Orthorhombic MgCu2SiTe4 from first principles

This crystal was built from MgCu2GeTe4 (I-42m) by rearranging the Mg and Ge atoms into a pattern of space group Amm2, then replacing Ge by Si.

How was it computed?
VASP relaxed the cell in r2SCAN, with PBE PAW potentials (Mg, Si, Cu, Te), a 500 eV cutoff, Gaussian smearing of 0.1 eV. That geometry also served for the hybrid HSE06 (VASP). A copy was also relaxed with PBEsol (GPAW) and the machine-learned potential SevenNet-l3i5.

Computing times, on virtual CPUs of a shared Intel Xeon server
Method | k-points | One run
r2SCAN (VASP) | 9×6×6 | not given
r2SCAN (GPAW) | 9×6×6 | 3.2 min on 8 CPUs
PBEsol (GPAW) | 9×6×6 | 3.7 min on 2 CPUs
HSE06 (VASP) | 8×6×6 | not given
SevenNet-l3i5 | n/a | under 1 s on 1 CPU
One run is the wall time to compute the 8-atom cell from scratch, at fixed geometry with those k-points, plus any analysis of its bands, orbitals and charges, which differs between methods. HSE06 (VASP) takes its exact exchange from every second k-point along each axis.

HSE06 tends to make a metal's bands too wide and its moments too large, so a GGA is often nearer to measurement. The density of states is a broadened average over interpolated bands, and can be 20% or more from the value at the Fermi level itself.

What does the calculation predict?
Property | r2SCAN | HSE06 | PBEsol | SevenNet-l3i5
Formation energy (eV/atom) | −0.260 | n/a | −0.159 | −0.220
Volume per atom (Å³) | 28.04 | n/a | 27.41 | 28.97
Bulk modulus (GPa) | n/a | n/a | n/a | 41
Density of states at E_F (states/eV per atom) | 0.24 | 0.10 | 0.29 | n/a

It has no band gap in r2SCAN, and the states at the Fermi level are mainly Te p and Cu d. It has none in HSE06 either.

What is known of its stability?
At 0 K, SevenNet-l3i5 finds no imaginary vibration in a supercell of 16 atoms.

Where are the atoms?
The crystal is orthorhombic (Amm2). Its primitive cell in extended XYZ format, in Å:
8
Lattice="3.0975 3.0975 0 -3.038 3.038 5.9599 3.038 -3.038 5.9599" pbc="T T T"
Mg 0 0 0.072
Si 0 0 5.902
Cu 3.035 0.062 2.981
Cu 0.062 3.035 2.981
Te 1.448 -1.448 4.379
Te -1.448 1.448 4.379
Te 1.549 1.549 1.578
Te 1.549 1.549 7.528